Relaxed structures: PdS2

In PdS2, every S atom was replaced by Se or Te. Each began in the structure of PdS2, and the atoms and the lattice relaxed within its symmetry.

PdTe2 (Pbca), relaxed in rVV10 (doubtful):
{"group": "Pbca", "cell": {"a": 6.757, "b": 6.78, "c": 6.769}, "sites": [["Pd", "4a", 0, 0, 0], ["Te", "8c", 0.1283, 0.1279, 0.6282]]}
